SrCaW2O8 (I-4)

The starting structure is that of CaWO4 (I4_1/a), with 1/2 of the Ca replaced by Sr in one ordered arrangement.

Quantum ESPRESSO relaxed the cell in PBE, with SPMS 1.0 norm-conserving PBE pseudopotentials, cutoffs of 80 Ry for the orbitals and 320 Ry for the density, and Gaussian smearing of 0.02 eV. That geometry also served for the hybrid HSE06@PBE (GPAW) and r2SCAN (VASP). A copy was also relaxed with the machine-learned potential SevenNet-l3i5.

Computing times, on virtual CPUs of a shared server
Method | k-points | One run
PBE (Quantum ESPRESSO) | 5×5×5 | 3.7 min on 6 CPUs
r2SCAN (VASP) | 5×5×5 | not given
HSE06@PBE (GPAW) | 3×3×3 | not given
SevenNet-l3i5 | n/a | 1 s on 1 CPU
One run is the wall time to compute the 12-atom cell from scratch, at fixed geometry with those k-points, plus any analysis of its bands, orbitals and charges, which differs between methods.

Spin-orbit coupling is left out of the properties listed below, though the crystal holds W.

data_SrCaW2O8
_symmetry_space_group_name_H-M 'I-4'
_symmetry_Int_Tables_number 82
_cell_length_a 5.394
_cell_length_b 5.394
_cell_length_c 11.794
_cell_angle_alpha 90
_cell_angle_beta 90
_cell_angle_gamma 90
loop_
_atom_site_label
_atom_site_fract_x
_atom_site_fract_y
_atom_site_fract_z
O1 0.2409 0.1371 0.085
O2 0.15 0.2627 0.3321
Ca1 0.5 0 0.25
Sr1 0 0 0.5
W1 0 0.5 0.25
W2 0 0 0

Sr has 8 O at 2.57 to 2.61 Å; Ca has 8 O at 2.51 to 2.55 Å; W has 4 O at 1.80 Å.

At 0 K, SevenNet-l3i5 finds no imaginary vibration in a supercell of 48 atoms.

Property | Method and value
Band gap (eV) | PBE gives 4.28, HSE06@PBE gives 6.07, r2SCAN gives 4.67
Formation energy (eV/atom) | PBE gives −2.650
Volume per atom (Å³) | PBE gives 14.30, SevenNet-l3i5 gives 14.49
Bulk modulus (GPa) | SevenNet-l3i5 gives 65

In PBE the gap is direct; the valence edge is mainly O p; the conduction edge is mainly W d.